Relaxed structures: MgHgS2

Films of MgHgS2 with (010) faces were cut to different thicknesses. Each has the bulk's composition, and bare surfaces. Indices refer to the conventional cell of the ordered crystal (Cm). On the cubic axes of the simpler crystal in which Mg and Hg aren't told apart, (010) is of the type {110}. The in-plane lattice was held at the bulk's, and all atoms relaxed.

The (010) surface of MgHgS2 (Cm), 4.1 Å film, relaxed in HSE06:
16
Lattice="7.0447 0.0104 0 -2.4474 13.3699 0 0 0 15.0511" pbc="T T F"
S 3.307 2.349 6.245
S 0.881 5.652 6.28
S -1.29 9.061 6.447
S 3.304 12.431 6.413
Mg 1.381 3.473 7.091
Mg -1.023 6.805 7.134
Hg 3.632 0.077 7.207
Hg 3.675 10.125 7.271
Hg 4.898 3.44 7.78
Hg 2.409 6.762 7.844
Mg 0.201 0.12 7.917
Mg 0.157 10.158 7.96
S -0.066 2.376 8.605
S 4.528 5.746 8.638
S 2.084 9.034 8.806
S -0.343 12.337 8.771

The (010) surface of MgHgS2 (Cm), 4.1 Å film, relaxed in PBEsol:
16
Lattice="6.9873 0.0001 0 -2.447 13.3111 0 0 0 15.0511" pbc="T T F"
S 3.296 2.318 6.23
S 0.856 5.615 6.228
S -1.283 9.031 6.408
S 3.225 12.358 6.421
Mg 1.396 3.471 7.125
Mg -1.032 6.775 7.13
Hg 3.572 0.082 7.252
Hg 3.652 10.072 7.287
Hg 4.875 3.416 7.764
Hg 2.349 6.737 7.799
Mg 0.191 0.119 7.921
Mg 0.172 10.126 7.926
S -0.059 2.376 8.643
S 4.448 5.703 8.63
S 2.073 8.973 8.821
S -0.368 12.271 8.823

The (010) surface of MgHgS2 (Cm), 4.1 Å film, relaxed in r2SCAN:
16
Lattice="7.0469 0.0105 0 -2.4481 13.3749 0 0 0 15.0511" pbc="T T F"
S 3.306 2.344 6.22
S 0.873 5.648 6.253
S -1.281 9.07 6.444
S 3.302 12.436 6.422
Mg 1.391 3.481 7.092
Mg -1.022 6.808 7.124
Hg 3.623 0.081 7.229
Hg 3.679 10.125 7.294
Hg 4.903 3.437 7.757
Hg 2.399 6.769 7.822
Mg 0.202 0.121 7.927
Mg 0.167 10.168 7.959
S -0.057 2.383 8.607
S 4.526 5.749 8.629
S 2.082 9.031 8.831
S -0.351 12.336 8.798

The (010) surface of MgHgS2 (Cm), 6.2 Å film, relaxed in HSE06:
24
Lattice="7.0447 0.0104 0 -2.4474 13.3699 0 0 0 17.1023" pbc="T T F"
S 3.395 2.519 6.328
S 0.999 5.708 6.339
S 3.502 12.573 6.422
S -1.094 9.075 6.45
Mg 1.231 3.402 6.818
Mg -1.087 6.734 6.822
Hg 3.73 0.137 6.859
Hg 3.813 10.177 6.865
S -0.105 2.392 8.551
Hg 4.405 3.262 8.551
S 4.548 5.831 8.551
Hg 1.981 6.515 8.551
S 2.209 9.091 8.551
Mg -0.09 9.891 8.551
S -0.249 12.365 8.551
Mg 4.521 13.309 8.551
Hg 3.73 0.137 10.243
Hg 3.813 10.177 10.238
Mg 1.231 3.402 10.285
Mg -1.087 6.734 10.28
S -1.094 9.075 10.652
S 3.502 12.573 10.681
S 3.395 2.519 10.774
S 0.999 5.708 10.763

The (010) surface of MgHgS2 (Cm), 6.2 Å film, relaxed in PBEsol:
24
Lattice="6.9873 0.0001 0 -2.447 13.3111 0 0 0 17.1023" pbc="T T F"
S 3.393 2.507 6.312
S 1.006 5.696 6.31
S -1.087 9.046 6.434
S 3.455 12.503 6.408
Mg 1.228 3.391 6.832
Mg -1.09 6.706 6.836
Hg 3.708 0.141 6.901
Hg 3.776 10.129 6.914
S -0.13 2.388 8.551
Hg 4.33 3.23 8.551
S 4.472 5.787 8.551
Hg 1.906 6.441 8.551
S 2.177 9.01 8.551
Mg -0.112 9.835 8.551
S -0.278 12.307 8.551
Mg 4.437 13.239 8.551
Hg 3.708 0.141 10.201
Hg 3.776 10.129 10.188
Mg 1.228 3.391 10.271
Mg -1.09 6.706 10.266
S -1.087 9.046 10.669
S 3.455 12.503 10.695
S 3.393 2.507 10.79
S 1.006 5.696 10.792

The (010) surface of MgHgS2 (Cm), 6.2 Å film, relaxed in r2SCAN:
24
Lattice="7.0469 0.0105 0 -2.4481 13.3749 0 0 0 17.1023" pbc="T T F"
S 3.397 2.527 6.308
S 0.995 5.705 6.316
S -1.077 9.075 6.448
S 3.513 12.586 6.42
Mg 1.226 3.4 6.812
Mg -1.093 6.732 6.818
Hg 3.739 0.144 6.879
Hg 3.837 10.189 6.887
S -0.107 2.399 8.551
Hg 4.367 3.26 8.551
S 4.543 5.839 8.551
Hg 1.945 6.496 8.551
S 2.211 9.081 8.551
Mg -0.08 9.888 8.551
S -0.262 12.359 8.551
Mg 4.523 13.326 8.551
Hg 3.739 0.144 10.223
Hg 3.837 10.189 10.216
Mg 1.226 3.4 10.291
Mg -1.093 6.732 10.285
S -1.077 9.075 10.654
S 3.513 12.586 10.682
S 3.397 2.527 10.795
S 0.995 5.705 10.786

The (010) surface of MgHgS2 (Cm), 8.2 Å film, relaxed in HSE06:
32
Lattice="7.0447 0.0104 0 -2.4474 13.3699 0 0 0 19.1534" pbc="T T F"
S 3.44 2.454 6.327
S 0.973 5.655 6.267
S -1.141 9.068 6.392
S 3.433 12.629 6.401
Mg -1.025 6.762 6.939
Hg 3.837 10.272 6.904
Mg 1.371 3.427 6.995
Hg 3.651 0.088 7.091
Hg 2.197 6.687 8.164
Hg 4.654 3.266 8.353
Mg -0.106 9.94 8.402
Mg 4.512 13.322 8.467
S 4.593 5.832 8.62
S 2.213 9.172 8.561
S 0.013 2.389 8.677
S -0.286 12.365 8.71
S 0.938 5.68 10.444
S -1.211 9.074 10.477
S 3.369 12.517 10.534
S 3.436 2.488 10.592
Mg 5.736 6.637 10.687
Mg 1.118 3.255 10.751
Hg 3.43 9.951 10.801
Hg 0.973 13.372 10.989
Hg 2.428 6.773 12.063
Mg 0.199 0.077 12.214
Hg 5.061 3.587 12.249
Mg 0.148 10.112 12.158
S 0.083 2.383 12.762
S 4.657 5.944 12.752
S 2.216 9.139 12.827
S -0.25 12.34 12.887

The (010) surface of MgHgS2 (Cm), 8.2 Å film, relaxed in PBEsol:
32
Lattice="6.9873 0.0001 0 -2.447 13.3111 0 0 0 19.1534" pbc="T T F"
S 0.971 5.636 6.245
S 3.436 2.436 6.321
S -1.139 9.032 6.367
S 3.37 12.556 6.386
Hg 3.807 10.225 6.948
Mg 1.386 3.43 7.044
Mg -1.019 6.732 6.977
Hg 3.626 0.101 7.141
Hg 2.14 6.643 8.179
Hg 4.608 3.236 8.366
Mg -0.123 9.893 8.386
Mg 4.432 13.247 8.458
S 4.52 5.783 8.638
S 2.189 9.118 8.573
S 0.006 2.374 8.7
S -0.308 12.311 8.743
S 0.915 5.655 10.41
S -1.217 9.029 10.453
S 3.296 12.439 10.515
S 3.413 2.463 10.58
Mg 5.655 6.592 10.695
Mg 1.101 3.238 10.767
Hg 3.384 9.892 10.788
Hg 0.917 13.299 10.974
Hg 2.403 6.756 12.012
Mg 0.162 10.085 12.11
Mg 0.205 0.077 12.176
Hg 5.03 3.57 12.205
S 0.085 2.376 12.786
S 4.593 5.9 12.768
S 2.213 9.092 12.833
S -0.252 12.291 12.908

The (010) surface of MgHgS2 (Cm), 8.2 Å film, relaxed in r2SCAN:
32
Lattice="7.0469 0.0105 0 -2.4481 13.3749 0 0 0 19.1534" pbc="T T F"
S 0.96 5.638 6.239
S 3.455 2.445 6.311
S -1.12 9.055 6.392
S 3.418 12.663 6.404
Mg -1.032 6.743 6.941
Hg 3.896 10.322 6.892
Mg 1.39 3.423 6.998
Hg 3.626 0.089 7.15
Hg 2.18 6.721 8.113
Hg 4.655 3.253 8.354
Mg -0.097 9.934 8.407
S 2.229 9.191 8.549
Mg 4.497 13.328 8.479
S 4.573 5.832 8.618
S 0.027 2.384 8.678
S -0.314 12.352 8.746
S 0.91 5.664 10.407
S -1.197 9.071 10.476
S 3.349 12.52 10.535
S 3.453 2.504 10.605
Mg 1.127 3.247 10.747
Mg 5.721 6.641 10.674
Hg 3.431 9.94 10.8
Hg 3.404 0.033 11.041
Hg 2.402 6.776 12.003
Mg 0.192 0.056 12.212
Mg 0.165 10.111 12.156
Hg 5.12 3.635 12.261
S 4.642 5.975 12.75
S 0.104 2.367 12.762
S 2.231 9.132 12.843
S -0.264 12.325 12.915

The (010) surface of MgHgS2 (Cm), 10.3 Å film, relaxed in HSE06:
40
Lattice="7.0447 0.0104 0 -2.4474 13.3699 0 0 0 21.2046" pbc="T T F"
S 3.449 2.516 6.301
S 1.031 5.712 6.307
S -1.075 9.094 6.448
S 3.502 12.633 6.417
Hg 3.718 0.15 6.948
Mg 1.34 3.443 6.908
Mg -1.01 6.77 6.896
Hg 3.881 10.269 6.884
Hg 4.577 3.295 8.419
Hg 2.126 6.596 8.393
S 2.238 9.151 8.511
Mg -0.076 9.92 8.512
Mg 4.523 13.338 8.525
S -0.026 2.409 8.585
S 4.612 5.853 8.581
S -0.257 12.374 8.553
S 3.393 2.493 10.602
Mg 1.057 3.284 10.602
S 1.009 5.735 10.602
Mg 5.759 6.627 10.602
S -1.133 9.081 10.602
Hg 3.482 9.916 10.602
S 3.446 12.53 10.602
Hg 1.005 13.305 10.602
S -0.026 2.409 12.62
S 4.612 5.853 12.624
S 2.238 9.151 12.694
Mg -0.076 9.92 12.693
S -0.257 12.374 12.651
Mg 4.523 13.338 12.68
Hg 4.577 3.295 12.785
Hg 2.126 6.596 12.811
Hg 3.718 0.15 14.256
Mg 1.34 3.443 14.297
Mg -1.01 6.77 14.309
Hg 3.881 10.269 14.32
S -1.075 9.094 14.757
S 3.502 12.633 14.788
S 3.449 2.516 14.904
S 1.031 5.712 14.897

The (010) surface of MgHgS2 (Cm), 10.3 Å film, relaxed in PBEsol:
40
Lattice="6.9873 0.0001 0 -2.447 13.3111 0 0 0 21.2046" pbc="T T F"
S 3.448 2.496 6.291
S 1.04 5.7 6.285
S -1.061 9.064 6.435
S 3.449 12.564 6.406
Mg 1.352 3.44 6.938
Mg -1.002 6.742 6.923
Hg 3.857 10.226 6.935
Hg 3.693 0.152 7.002
Hg 4.519 3.266 8.426
Hg 2.068 6.554 8.4
S 2.219 9.092 8.523
Mg -0.089 9.869 8.515
Mg 4.441 13.267 8.526
S -0.04 2.401 8.589
S 4.539 5.808 8.586
S -0.286 12.316 8.571
S 3.372 2.474 10.602
Mg 1.037 3.263 10.602
S 0.99 5.712 10.602
Mg 5.677 6.58 10.602
S -1.134 9.035 10.602
Hg 3.445 9.865 10.602
S 3.384 12.455 10.602
Hg 0.966 13.244 10.602
S -0.04 2.401 12.616
S 4.539 5.808 12.619
S -0.286 12.316 12.633
S 2.219 9.092 12.682
Mg -0.089 9.869 12.689
Mg 4.441 13.267 12.679
Hg 4.519 3.266 12.779
Hg 2.068 6.554 12.804
Hg 3.693 0.152 14.203
Mg 1.352 3.44 14.267
Mg -1.002 6.742 14.282
Hg 3.857 10.226 14.269
S -1.061 9.064 14.769
S 3.449 12.564 14.798
S 3.448 2.496 14.914
S 1.04 5.7 14.92

The (010) surface of MgHgS2 (Cm), 10.3 Å film, relaxed in r2SCAN:
40
Lattice="7.0469 0.0105 0 -2.4481 13.3749 0 0 0 21.2046" pbc="T T F"
S 3.455 2.513 6.281
S 1.026 5.707 6.286
S -1.051 9.087 6.447
S 3.494 12.667 6.417
Mg 1.348 3.443 6.905
Mg -1.015 6.759 6.893
Hg 3.937 10.316 6.881
Hg 3.695 0.149 6.992
Hg 4.566 3.294 8.412
Hg 2.102 6.608 8.383
S 2.255 9.163 8.492
Mg -0.062 9.91 8.516
Mg 4.51 13.353 8.533
S -0.021 2.414 8.584
S 4.604 5.859 8.581
S -0.286 12.359 8.569
S 3.389 2.494 10.602
Mg 1.053 3.286 10.602
S 1.003 5.734 10.602
Mg 5.753 6.621 10.602
S -1.112 9.07 10.602
Hg 3.491 9.883 10.602
S 3.448 12.525 10.602
Hg 1.017 13.308 10.602
S -0.021 2.414 12.62
S 4.604 5.859 12.623
S -0.286 12.359 12.635
S 2.255 9.163 12.712
Mg -0.062 9.91 12.689
Mg 4.51 13.353 12.672
Hg 4.566 3.294 12.793
Hg 2.102 6.608 12.821
Hg 3.695 0.149 14.213
Mg 1.348 3.443 14.299
Mg -1.015 6.759 14.312
Hg 3.937 10.316 14.324
S -1.051 9.087 14.758
S 3.494 12.667 14.788
S 3.455 2.513 14.924
S 1.026 5.707 14.919
